Relaxed structures: TaNi3

One point defect at a time was put into TaNi3: Ni vacancy; Ta-on-Ni antisite; Ta vacancy. The perfect cell has 32 atoms. Its lattice was held, and the atoms relaxed.

A neutral Ni vacancy in TaNi3 (Pm-3n), 32-atom cell, relaxed in r2SCAN:
{"group": "I-4m2", "cell": {"a": 9.219, "c": 9.219}, "sites": [["Ni", "2a", 0, 0, 0], ["Ni", "2b", 0, 0, 0.5], ["Ni", "2c", 0, 0.5, 0.25], ["Ni", "4e", 0, 0, 0.2498], ["Ni", "4f", 0, 0.5, 0.5135], ["Ni", "16j", 0.1248, 0.2463, 0.1197], ["Ni", "16j", 0.1254, 0.2464, 0.6204], ["Ta", "8i", 0, 0.2534, 0.3726], ["Ta", "8i", 0, 0.2568, 0.8662]]}

A neutral Ni vacancy in TaNi3 (Pm-3n), 32-atom cell, relaxed in PBEsol:
{"group": "I-4m2", "cell": {"a": 9.194, "c": 9.194}, "sites": [["Ni", "2a", 0, 0, 0], ["Ni", "2b", 0, 0, 0.5], ["Ni", "2c", 0, 0.5, 0.25], ["Ni", "4e", 0, 0, 0.2498], ["Ni", "4f", 0, 0.5, 0.5139], ["Ni", "16j", 0.1248, 0.2465, 0.1195], ["Ni", "16j", 0.1254, 0.2464, 0.6201], ["Ta", "8i", 0, 0.2533, 0.3724], ["Ta", "8i", 0, 0.2566, 0.8659]]}

A neutral Ta-on-Ni antisite in TaNi3 (Pm-3n), 32-atom cell, relaxed in r2SCAN:
{"group": "I-4m2", "cell": {"a": 9.219, "c": 9.219}, "sites": [["Ni", "2a", 0, 0, 0], ["Ni", "2b", 0, 0, 0.5], ["Ni", "2c", 0, 0.5, 0.25], ["Ni", "4e", 0, 0, 0.2515], ["Ni", "4f", 0, 0.5, 0.0011], ["Ni", "16j", 0.1251, 0.2577, 0.1273], ["Ni", "16j", 0.1254, 0.2603, 0.6237], ["Ta", "2d", 0, 0.5, 0.75], ["Ta", "8i", 0, 0.2333, 0.8811], ["Ta", "8i", 0, 0.2466, 0.3745]]}

A neutral Ta-on-Ni antisite in TaNi3 (Pm-3n), 32-atom cell, relaxed in PBEsol:
{"group": "I-4m2", "cell": {"a": 9.194, "c": 9.194}, "sites": [["Ni", "2a", 0, 0, 0], ["Ni", "2b", 0, 0, 0.5], ["Ni", "2c", 0, 0.5, 0.25], ["Ni", "4e", 0, 0, 0.2515], ["Ni", "4f", 0, 0.5, 0.0014], ["Ni", "16j", 0.1251, 0.2575, 0.1271], ["Ni", "16j", 0.1254, 0.2597, 0.6236], ["Ta", "2d", 0, 0.5, 0.75], ["Ta", "8i", 0, 0.234, 0.8807], ["Ta", "8i", 0, 0.2467, 0.3744]]}

A neutral Ta vacancy in TaNi3 (Pm-3n), 32-atom cell, relaxed in r2SCAN:
{"group": "I222", "cell": {"a": 9.219, "b": 9.219, "c": 9.219}, "sites": [["Ni", "8k", 0.0242, 0.1202, 0.7262], ["Ni", "8k", 0.0335, 0.3771, 0.7393], ["Ni", "8k", 0.1207, 0.2452, 0.9517], ["Ni", "8k", 0.1248, 0.249, 0.4909], ["Ni", "8k", 0.2416, 0.0241, 0.3774], ["Ni", "8k", 0.2482, 0.4835, 0.3728], ["Ta", "2a", 0, 0, 0], ["Ta", "2b", 0, 0.5, 0.5], ["Ta", "2d", 0, 0.5, 0], ["Ta", "8k", 0.218, 0.2544, 0.2192]]}

A neutral Ta vacancy in TaNi3 (Pm-3n), 32-atom cell, relaxed in PBEsol:
{"group": "I222", "cell": {"a": 9.194, "b": 9.194, "c": 9.194}, "sites": [["Ni", "8k", 0.0257, 0.1205, 0.7225], ["Ni", "8k", 0.0382, 0.378, 0.7383], ["Ni", "8k", 0.1199, 0.2442, 0.9486], ["Ni", "8k", 0.1255, 0.2502, 0.4905], ["Ni", "8k", 0.2396, 0.0275, 0.3774], ["Ni", "8k", 0.2493, 0.4839, 0.3726], ["Ta", "2a", 0, 0, 0], ["Ta", "2b", 0, 0.5, 0.5], ["Ta", "2d", 0, 0.5, 0], ["Ta", "8k", 0.2141, 0.2568, 0.2167]]}
